Relaxed structures: SrHN

In SrHN, every H atom was replaced by Li, Na or K. Each began in the structure of SrHN, and the atoms and the lattice relaxed within its symmetry.

SrHN (I4mm), relaxed in LDA (GPAW):
{"group": "I4mm", "cell": {"a": 3.711, "c": 5.893}, "sites": [["H", "2a", 0, 0, 0.5802], ["N", "2a", 0, 0, 0.4034], ["Sr", "2a", 0, 0, 0.9972]]}

SrHN (I4mm), relaxed in SCAN (VASP):
{"group": "I4mm", "cell": {"a": 3.785, "c": 5.992}, "sites": [["H", "2a", 0, 0, 0.5774], ["N", "2a", 0, 0, 0.4049], ["Sr", "2a", 0, 0, 0.9984]]}

SrHN (I4mm), relaxed in r2SCANh (VASP):
{"group": "I4mm", "cell": {"a": 3.783, "c": 5.996}, "sites": [["H", "2a", 0, 0, 0.5773], ["N", "2a", 0, 0, 0.4052], ["Sr", "2a", 0, 0, 0.9983]]}

SrHN (I4mm), relaxed in WC (SIESTA):
{"group": "I4mm", "cell": {"a": 3.752, "c": 5.962}, "sites": [["H", "2a", 0, 0, 0.5809], ["N", "2a", 0, 0, 0.4031], ["Sr", "2a", 0, 0, 0.9968]]}

SrLiN (I4mm), unstable to distortion according to a learned potential, relaxed in PBEsol (Quantum ESPRESSO):
{"group": "I4mm", "cell": {"a": 3.696, "c": 6.804}, "sites": [["Li", "2a", 0, 0, 0.636], ["N", "2a", 0, 0, 0.3575], ["Sr", "2a", 0, 0, 0.9873]]}

SrLiN (I4mm), unstable to distortion according to a learned potential, relaxed in r2SCAN (VASP):
{"group": "I4mm", "cell": {"a": 3.738, "c": 6.828}, "sites": [["Li", "2a", 0, 0, 0.6353], ["N", "2a", 0, 0, 0.3585], ["Sr", "2a", 0, 0, 0.987]]}

SrLiN (I4mm), unstable to distortion according to a learned potential, relaxed in LDA (GPAW):
{"group": "I4mm", "cell": {"a": 3.646, "c": 6.763}, "sites": [["Li", "2a", 0, 0, 0.6375], ["N", "2a", 0, 0, 0.3569], ["Sr", "2a", 0, 0, 0.9863]]}

SrLiN (I4mm), unstable to distortion according to a learned potential, relaxed in SCAN (VASP):
{"group": "I4mm", "cell": {"a": 3.735, "c": 6.832}, "sites": [["Li", "2a", 0, 0, 0.635], ["N", "2a", 0, 0, 0.3584], ["Sr", "2a", 0, 0, 0.9874]]}

SrLiN (I4mm), unstable to distortion according to a learned potential, relaxed in r2SCANh (VASP):
{"group": "I4mm", "cell": {"a": 3.732, "c": 6.808}, "sites": [["Li", "2a", 0, 0, 0.6357], ["N", "2a", 0, 0, 0.3582], ["Sr", "2a", 0, 0, 0.9869]]}

SrLiN (I4mm), unstable to distortion according to a learned potential, relaxed in WC (SIESTA):
{"group": "I4mm", "cell": {"a": 3.7, "c": 6.867}, "sites": [["Li", "2a", 0, 0, 0.6382], ["N", "2a", 0, 0, 0.356], ["Sr", "2a", 0, 0, 0.9866]]}

SrNaN (I4mm), unstable to distortion according to a learned potential, relaxed in PBEsol (Quantum ESPRESSO):
{"group": "I4mm", "cell": {"a": 3.689, "c": 7.573}, "sites": [["N", "2a", 0, 0, 0.3429], ["Na", "2a", 0, 0, 0.6563], ["Sr", "2a", 0, 0, 0.9816]]}

SrNaN (I4mm), unstable to distortion according to a learned potential, relaxed in r2SCAN (VASP):
{"group": "I4mm", "cell": {"a": 3.718, "c": 7.513}, "sites": [["N", "2a", 0, 0, 0.3405], ["Na", "2a", 0, 0, 0.657], ["Sr", "2a", 0, 0, 0.9833]]}

SrNaN (I4mm), unstable to distortion according to a learned potential, relaxed in LDA (GPAW):
{"group": "I4mm", "cell": {"a": 3.633, "c": 7.461}, "sites": [["N", "2a", 0, 0, 0.3423], ["Na", "2a", 0, 0, 0.6567], ["Sr", "2a", 0, 0, 0.9818]]}

SrNaN (I4mm), unstable to distortion according to a learned potential, relaxed in SCAN (VASP):
{"group": "I4mm", "cell": {"a": 3.719, "c": 7.494}, "sites": [["N", "2a", 0, 0, 0.3414], ["Na", "2a", 0, 0, 0.6558], ["Sr", "2a", 0, 0, 0.9837]]}

SrNaN (I4mm), unstable to distortion according to a learned potential, relaxed in r2SCANh (VASP):
{"group": "I4mm", "cell": {"a": 3.715, "c": 7.477}, "sites": [["N", "2a", 0, 0, 0.3407], ["Na", "2a", 0, 0, 0.6562], ["Sr", "2a", 0, 0, 0.9839]]}

SrNaN (I4mm), unstable to distortion according to a learned potential, relaxed in WC (SIESTA):
{"group": "I4mm", "cell": {"a": 3.693, "c": 7.626}, "sites": [["N", "2a", 0, 0, 0.3432], ["Na", "2a", 0, 0, 0.6565], ["Sr", "2a", 0, 0, 0.9811]]}
